Relaxed structures: Ir3Pt

In Ir3Pt, one Pt atom in 8 was replaced by Zn, Ag or Au. All runs used one cell of 32 atoms, in which the atoms and the lattice relaxed.

Ir3Pt (Cmmm), relaxed in PBE (VASP):
{"group": "Cmmm", "cell": {"a": 5.498, "b": 7.784, "c": 2.762}, "sites": [["Ir", "2d", 0, 0, 0.5], ["Ir", "4e", 0.25, 0.25, 0], ["Pt", "2c", 0, 0.5, 0.5]]}

Zn substituting for Pt in Ir3Pt (Cmmm), 1 in 8, relaxed in PBE (VASP):
{"group": "Fmmm", "cell": {"a": 10.99, "b": 11.028, "c": 15.551}, "sites": [["Ir", "8c", 0, 0.25, 0.25], ["Ir", "8e", 0.25, 0.25, 0], ["Ir", "8g", 0.2498, 0, 0.5], ["Ir", "8i", 0, 0, 0.2501], ["Ir", "32p", 0.1246, 0.1241, 0.3754], ["Ir", "32p", 0.1249, 0.1255, 0.1249], ["Pt", "4a", 0, 0, 0], ["Pt", "8d", 0.25, 0, 0.25], ["Pt", "8f", 0.25, 0.25, 0.25], ["Pt", "8h", 0, 0.2447, 0.5], ["Zn", "4b", 0, 0, 0.5]]}

Ag substituting for Pt in Ir3Pt (Cmmm), 1 in 8, relaxed in PBE (VASP):
{"group": "Fmmm", "cell": {"a": 11.008, "b": 11.058, "c": 15.58}, "sites": [["Ag", "4b", 0, 0, 0.5], ["Ir", "8c", 0, 0.25, 0.25], ["Ir", "8e", 0.25, 0.25, 0], ["Ir", "8g", 0.2462, 0, 0], ["Ir", "8i", 0, 0, 0.2507], ["Ir", "32p", 0.1251, 0.1253, 0.1253], ["Ir", "32p", 0.1261, 0.1256, 0.3739], ["Pt", "4a", 0, 0, 0], ["Pt", "8d", 0.25, 0, 0.25], ["Pt", "8f", 0.25, 0.25, 0.25], ["Pt", "8h", 0, 0.2492, 0.5]]}

Au substituting for Pt in Ir3Pt (Cmmm), 1 in 8, relaxed in PBE (VASP):
{"group": "Fmmm", "cell": {"a": 11.012, "b": 11.067, "c": 15.584}, "sites": [["Au", "4b", 0, 0, 0.5], ["Ir", "8c", 0, 0.25, 0.25], ["Ir", "8e", 0.25, 0.25, 0], ["Ir", "8g", 0.2463, 0, 0], ["Ir", "8i", 0, 0, 0.2505], ["Ir", "32p", 0.1251, 0.1251, 0.1254], ["Ir", "32p", 0.1262, 0.1259, 0.3738], ["Pt", "4a", 0, 0, 0], ["Pt", "8d", 0.25, 0, 0.25], ["Pt", "8f", 0.25, 0.25, 0.25], ["Pt", "8h", 0, 0.2492, 0]]}
